Relaxed structures: Pt2ZnAg

One point defect at a time was put into Pt2ZnAg: Pt vacancy; Zn-on-Pt antisite. The perfect cell has 32 atoms. Its lattice was held, and the atoms relaxed.

A neutral Pt vacancy in Pt2ZnAg (P4/mmm), 32-atom cell, relaxed in PBEsol:
{"group": "Immm", "cell": {"a": 7.909, "b": 7.909, "c": 15.279}, "sites": [["Ag", "8l", 0, 0.2331, 0.1189], ["Ag", "8l", 0, 0.2516, 0.3735], ["Pt", "2b", 0, 0.5, 0.5], ["Pt", "2c", 0, 0, 0.5], ["Pt", "2d", 0, 0.5, 0], ["Pt", "4i", 0, 0, 0.25], ["Pt", "4j", 0, 0.5, 0.2442], ["Pt", "8k", 0.25, 0.25, 0.25], ["Pt", "8n", 0.2465, 0.2492, 0.5], ["Zn", "8m", 0.2451, 0.5, 0.3749], ["Zn", "8m", 0.2461, 0.5, 0.1246]]}

A neutral Zn-on-Pt antisite in Pt2ZnAg (P4/mmm), 32-atom cell, relaxed in PBEsol:
{"group": "Immm", "cell": {"a": 7.909, "b": 7.909, "c": 15.279}, "sites": [["Ag", "8l", 0, 0.2423, 0.124], ["Ag", "8l", 0, 0.2494, 0.3754], ["Pt", "2b", 0, 0.5, 0.5], ["Pt", "2c", 0, 0, 0.5], ["Pt", "2d", 0, 0.5, 0], ["Pt", "4i", 0, 0, 0.2513], ["Pt", "4j", 0, 0.5, 0.2469], ["Pt", "8k", 0.25, 0.25, 0.25], ["Pt", "8n", 0.2462, 0.2403, 0], ["Zn", "2a", 0, 0, 0], ["Zn", "8m", 0.2414, 0.5, 0.3708], ["Zn", "8m", 0.2485, 0.5, 0.1228]]}
